Relaxed structures: La3InN

Biaxial strain was applied to La3InN in the (001) plane. Positive strain is tensile. The atoms and the rest of the lattice relaxed, so that the only stress is the imposed one.

La3InN (Pm-3m), relaxed in vdW-DF-cx (Quantum ESPRESSO):
{"group": "Pm-3m", "cell": {"a": 5.079}, "sites": [["In", "1a", 0, 0, 0], ["La", "3c", 0, 0.5, 0.5], ["N", "1b", 0.5, 0.5, 0.5]]}

La3InN (Pm-3m), relaxed in SCAN (VASP):
{"group": "Pm-3m", "cell": {"a": 5.12}, "sites": [["In", "1a", 0, 0, 0], ["La", "3c", 0, 0.5, 0.5], ["N", "1b", 0.5, 0.5, 0.5]]}

La3InN (Pm-3m), relaxed in AM05 (SIESTA):
{"group": "Pm-3m", "cell": {"a": 5.099}, "sites": [["In", "1a", 0, 0, 0], ["La", "3c", 0, 0.5, 0.5], ["N", "1b", 0.5, 0.5, 0.5]]}

La3InN (Pm-3m), +1.5% biaxial strain in the (001) plane, relaxed in r2SCAN (VASP):
{"group": "P4/mmm", "cell": {"a": 5.215, "c": 5.096}, "sites": [["In", "1a", 0, 0, 0], ["La", "1c", 0.5, 0.5, 0], ["La", "2e", 0, 0.5, 0.5], ["N", "1d", 0.5, 0.5, 0.5]]}

La3InN (Pm-3m), +1.5% biaxial strain in the (001) plane, relaxed in PBEsol (VASP):
{"group": "P4/mmm", "cell": {"a": 5.14, "c": 5.026}, "sites": [["In", "1a", 0, 0, 0], ["La", "1c", 0.5, 0.5, 0], ["La", "2e", 0, 0.5, 0.5], ["N", "1d", 0.5, 0.5, 0.5]]}

La3InN (Pm-3m), +1.5% biaxial strain in the (001) plane, relaxed in SCAN (VASP):
{"group": "P4/mmm", "cell": {"a": 5.197, "c": 5.078}, "sites": [["In", "1a", 0, 0, 0], ["La", "1c", 0.5, 0.5, 0], ["La", "2e", 0, 0.5, 0.5], ["N", "1d", 0.5, 0.5, 0.5]]}

La3InN (Pm-3m), +1.5% biaxial strain in the (001) plane, relaxed in AM05 (SIESTA):
{"group": "P4/mmm", "cell": {"a": 5.175, "c": 5.06}, "sites": [["In", "1a", 0, 0, 0], ["La", "1c", 0.5, 0.5, 0], ["La", "2e", 0, 0.5, 0.5], ["N", "1d", 0.5, 0.5, 0.5]]}

La3InN (Pm-3m), +3% biaxial strain in the (001) plane, relaxed in r2SCAN (VASP):
{"group": "P4/mmm", "cell": {"a": 5.292, "c": 5.055}, "sites": [["In", "1a", 0, 0, 0], ["La", "1c", 0.5, 0.5, 0], ["La", "2e", 0, 0.5, 0.5], ["N", "1d", 0.5, 0.5, 0.5]]}

La3InN (Pm-3m), +3% biaxial strain in the (001) plane, relaxed in PBEsol (VASP):
{"group": "P4/mmm", "cell": {"a": 5.216, "c": 4.991}, "sites": [["In", "1a", 0, 0, 0], ["La", "1c", 0.5, 0.5, 0], ["La", "2e", 0, 0.5, 0.5], ["N", "1d", 0.5, 0.5, 0.5]]}

La3InN (Pm-3m), +3% biaxial strain in the (001) plane, relaxed in SCAN (VASP):
{"group": "P4/mmm", "cell": {"a": 5.274, "c": 5.038}, "sites": [["In", "1a", 0, 0, 0], ["La", "1c", 0.5, 0.5, 0], ["La", "2e", 0, 0.5, 0.5], ["N", "1d", 0.5, 0.5, 0.5]]}

La3InN (Pm-3m), +3% biaxial strain in the (001) plane, relaxed in AM05 (SIESTA):
{"group": "P4/mmm", "cell": {"a": 5.252, "c": 5.024}, "sites": [["In", "1a", 0, 0, 0], ["La", "1c", 0.5, 0.5, 0], ["La", "2e", 0, 0.5, 0.5], ["N", "1d", 0.5, 0.5, 0.5]]}

La3InN (Pm-3m), +4.5% biaxial strain in the (001) plane, relaxed in r2SCAN (VASP):
{"group": "P4/mmm", "cell": {"a": 5.369, "c": 5.017}, "sites": [["In", "1a", 0, 0, 0], ["La", "1c", 0.5, 0.5, 0], ["La", "2e", 0, 0.5, 0.5], ["N", "1d", 0.5, 0.5, 0.5]]}

La3InN (Pm-3m), +4.5% biaxial strain in the (001) plane, relaxed in PBEsol (VASP):
{"group": "P4/mmm", "cell": {"a": 5.292, "c": 4.956}, "sites": [["In", "1a", 0, 0, 0], ["La", "1c", 0.5, 0.5, 0], ["La", "2e", 0, 0.5, 0.5], ["N", "1d", 0.5, 0.5, 0.5]]}

La3InN (Pm-3m), +4.5% biaxial strain in the (001) plane, relaxed in vdW-DF-cx (Quantum ESPRESSO):
{"group": "P4/mmm", "cell": {"a": 5.307, "c": 4.97}, "sites": [["In", "1a", 0, 0, 0], ["La", "1c", 0.5, 0.5, 0], ["La", "2e", 0, 0.5, 0.5], ["N", "1d", 0.5, 0.5, 0.5]]}

La3InN (Pm-3m), +4.5% biaxial strain in the (001) plane, relaxed in SCAN (VASP):
{"group": "P4/mmm", "cell": {"a": 5.35, "c": 4.997}, "sites": [["In", "1a", 0, 0, 0], ["La", "1c", 0.5, 0.5, 0], ["La", "2e", 0, 0.5, 0.5], ["N", "1d", 0.5, 0.5, 0.5]]}

La3InN (Pm-3m), +4.5% biaxial strain in the (001) plane, relaxed in AM05 (SIESTA):
{"group": "P4/mmm", "cell": {"a": 5.328, "c": 4.986}, "sites": [["In", "1a", 0, 0, 0], ["La", "1c", 0.5, 0.5, 0], ["La", "2e", 0, 0.5, 0.5], ["N", "1d", 0.5, 0.5, 0.5]]}

La3InN (Pm-3m), +4.5% biaxial strain in the (001) plane, other dimensions held, relaxed in r2SCAN (VASP):
{"group": "P4/mmm", "cell": {"a": 5.369, "c": 5.138}, "sites": [["In", "1a", 0, 0, 0], ["La", "1c", 0.5, 0.5, 0], ["La", "2e", 0, 0.5, 0.5], ["N", "1d", 0.5, 0.5, 0.5]]}

La3InN (Pm-3m), +4.5% biaxial strain in the (001) plane, other dimensions held, relaxed in PBEsol (VASP):
{"group": "P4/mmm", "cell": {"a": 5.292, "c": 5.064}, "sites": [["In", "1a", 0, 0, 0], ["La", "1c", 0.5, 0.5, 0], ["La", "2e", 0, 0.5, 0.5], ["N", "1d", 0.5, 0.5, 0.5]]}

La3InN (Pm-3m), +4.5% biaxial strain in the (001) plane, other dimensions held, relaxed in SCAN (VASP):
{"group": "P4/mmm", "cell": {"a": 5.35, "c": 5.12}, "sites": [["In", "1a", 0, 0, 0], ["La", "1c", 0.5, 0.5, 0], ["La", "2e", 0, 0.5, 0.5], ["N", "1d", 0.5, 0.5, 0.5]]}

La3InN (Pm-3m), +4.5% biaxial strain in the (001) plane, other dimensions held, relaxed in AM05 (SIESTA):
{"group": "P4/mmm", "cell": {"a": 5.328, "c": 5.099}, "sites": [["In", "1a", 0, 0, 0], ["La", "1c", 0.5, 0.5, 0], ["La", "2e", 0, 0.5, 0.5], ["N", "1d", 0.5, 0.5, 0.5]]}
